Relaxed structures: VPtNi

In VPtNi, every Pt atom was replaced by Cu or Pd. Each began in the structure of VPtNi, and the atoms and the lattice relaxed within its symmetry.

VCuNi (Imm2), relaxed in PBE (VASP):
{"group": "Imm2", "cell": {"a": 2.543, "b": 3.672, "c": 7.637}, "sites": [["Cu", "2a", 0, 0, 0.669], ["Ni", "2a", 0, 0, 0.3329], ["V", "2a", 0, 0, 0.9981]]}

VCuNi (Imm2), held on the lattice of VPtNi, relaxed in PBE (VASP):
{"group": "Imm2", "cell": {"a": 2.688, "b": 3.658, "c": 8.021}, "sites": [["Cu", "2a", 0, 0, 0.6691], ["Ni", "2a", 0, 0, 0.3355], ["V", "2a", 0, 0, 0.9954]]}
